Crystal record: HfZrCu (P4/mmm)

This crystal was built from HfTiCu (P4/mmm) by replacing Ti by Zr.

How was it computed?
Structure relaxed by r2SCAN in a DFT program. Relaxed separately: the hybrid HSE06.

Computing times, on virtual CPUs of a shared AMD EPYC server
Method | k-points | One run
r2SCAN | 12×12×4 | 60 s on 1 CPU
r2SCAN+rVV10 | 12×12×4 | 50 s on 1 CPU
HSE06 | 10×10×3 | 47 s on 6 CPUs
HSE12+SOC | 10×10×3 | 2 min on 16 CPUs
One run is the wall time to compute the 6-atom cell from scratch, at fixed geometry with those k-points, plus any analysis of its bands, orbitals and charges, which differs between methods.

The plasma energy is the unscreened one, from the bands' slopes on the Fermi surface, which was sampled on a fine grid of its own, and not on the k-mesh. It is not the plasmon's energy, which is shifted by transitions between bands. Among metals that have been measured, Drude fits to optical data mostly come within 10% of such values for simple and noble metals. They are up to about 40% lower for transition metals and their compounds, and lower still for strongly correlated ones. The mean over directions is a root mean square. Spin-orbit coupling can matter with Hf: in tests on metals with 5d elements, it lowered the plasma energy by 5% typically and 17% at most. The resistivity is only the part that phonons cause in a perfect, ordered crystal, by the Boltzmann equation with harmonic phonons and no thermal expansion. In tests, half of 74 compounds measured 1.1 to 2 times r2SCAN's value, or 1.2 to 2.1 times PBEsol's, in part from their defects. A quarter measured more, carbides often several times as much, and a few about a third less than was computed. Spin-orbit coupling is left out, and can matter with Hf: in tests with Ta, W, Re, Ir and Pt, leaving it out put the resistivity 4 to 36% low. The mean over directions is the inverse of the mean conductivity, and is near a polycrystal's value. HSE06 tends to make a metal's bands too wide and its moments too large, so a GGA is often nearer to measurement.

Where are the atoms?
The crystal is tetragonal (P4/mmm). Its primitive cell in POSCAR format:
HfZrCu
1.0
3.1863 0 0
0 3.1863 0
0 0 11.1837
Zr Cu Hf
2 2 2
Direct
0.5 0.5 0.1574
0.5 0.5 0.8426
0 0 0
0.5 0.5 0.5
0 0 0.3475
0 0 0.6525

What is known of its stability?
At 0 K, r2SCAN finds no imaginary vibration in a supercell of 192 atoms.

What does the calculation predict?
Method | Formation energy (eV/atom) | Volume per atom (Å³) | Resistivity from phonons at 300 K (mean over directions), in μΩ cm | Drude plasma energy (mean over directions), in eV
r2SCAN | −0.146 | 18.92 | 35.3 | 3.36
HSE06 | −0.134 | 19.26 | n/a | n/a

It has no band gap in r2SCAN. It has none in HSE06 or HSE12+SOC either.